Relaxed structures: RbNaH2O2

The amount of F in strained RbNaH2O2 was varied, by putting it in place of one O atom (5-fold site) in cells of 36, 24 and 12 atoms. In each cell the atoms and the lattice normal to the strained plane relaxed.

F substituting for O (5-fold site) in RbNaH2O2 (Pm), under +1% of biaxial strain in the (001) plane (on the ordered crystal's own axes), 12.5% F, spin-polarized, relaxed in PBE:
24
Lattice="2.4293 4.1708 6.347 -2.4293 4.1708 -6.347 -6.2304 0 6.3425" pbc="T T T"
H -3.247 4.276 -2.192
Rb -1.024 2.085 -1.599
Rb -0.8 6.256 -1.481
O -3.105 4.12 -1.246
O -7.419 4.201 -1.13
Na -2.433 4.119 0.859
Na -7.701 4.686 1
O -1.016 2.085 1.214
O -1.746 6.256 1.448
H -5.622 2.085 1.924
H -1.094 2.085 2.184
H -1.098 6.256 2.172
H -5.491 6.256 2.25
H -0.818 4.065 4.155
H -4.934 3.93 4.269
Rb -2.915 6.256 4.917
O -0.676 4.222 5.101
O -4.989 4.141 5.217
Rb -2.739 2.085 5.525
Na -0.004 4.222 7.206
Na -5.272 3.655 7.347
F -4.157 6.256 8.115
O -3.961 2.085 8.239
H -2.504 4.411 10.616

F substituting for O (5-fold site) in RbNaH2O2 (Pm), under +1% of biaxial strain in the (001) plane (on the ordered crystal's own axes), 25% F, spin-polarized, relaxed in PBE:
12
Lattice="-4.3367 4.1708 -0.0583 -4.3367 -4.1708 -0.0583 2.5252 0 6.2935" pbc="T T T"
Na -7.205 -0.27 0.892
Na -2.868 0.27 0.951
O -1.756 2.085 1.67
F -2.484 -2.085 1.827
H -1.462 -2.085 1.835
H -5.197 -2.085 1.987
H -4.866 0.025 4.061
H -0.53 -0.025 4.12
Rb -2.661 2.085 4.565
Rb -2.604 -2.085 5.039
O -4.796 -0.013 5.029
O -0.459 0.013 5.087
